Mg8SnSi2Ge (I4/mmm)

Mg8SnSi2Ge was derived from Mg2Ge (Fm-3m) by replacing 50% of the Ge by Si in an ordered pattern, then replacing 50% of the Ge by Sn in an ordered pattern.

Method
PBE: plane-wave DFT (VASP), gave the structure
HSE06: hybrid DFT (VASP), at the PBE geometry
MACE-MPA-0: machine-learned potential, relaxed for itself

Computing times, on virtual CPUs of a shared server
Method | k-points | Work | Runs | Total CPU time
PBE (VASP) | 6×6×6 | 3 cells of 12 atoms, relaxed, with phonons | 45 | 3.9 h
revTPSS (VASP) | 6×6×6 | 3 cells of 12 atoms, fixed geometry | 9 | 42 min
HSE06 (VASP) | 3×3×3 | 3 cells of 12 atoms, fixed geometry | 3 | 14 min
MACE-MPA-0 | n/a | 3 cells of 12 atoms, relaxed, some with phonons and elastic constants | 64 | 1.2 min
This crystal was computed as one of a series. A total includes any relaxation, mostly from another method's geometry, and further runs for band edges, spin states, other properties or references, whose cells and meshes can differ.

The HSE06 k-mesh misses a band edge, which was reached by a step of 0.51 eV along the PBE bands.

Structure
{"space_group": "I4/mmm (No. 139)", "abc_angstrom": [6.487, 6.487, 12.969], "angles": [90, 90, 90], "sites": [["Mg", "16m", 0.2567, 0.2567, 0.1281], ["Si", "4d", 0, 0.5, 0.25], ["Sn", "2a", 0, 0, 0], ["Ge", "2b", 0, 0, 0.5]]}

Stability
At 0 K, PBE finds no imaginary vibration at the zone centre.

Properties
Method | Band gap (eV) | Formation energy (eV/atom) | Volume per atom (Å³) | Bulk modulus (GPa)
PBE | 0.02 | −0.185 | 22.74 | n/a
HSE06 | 0.39 | n/a | n/a | n/a
MACE-MPA-0 | n/a | −0.167 | 22.59 | 51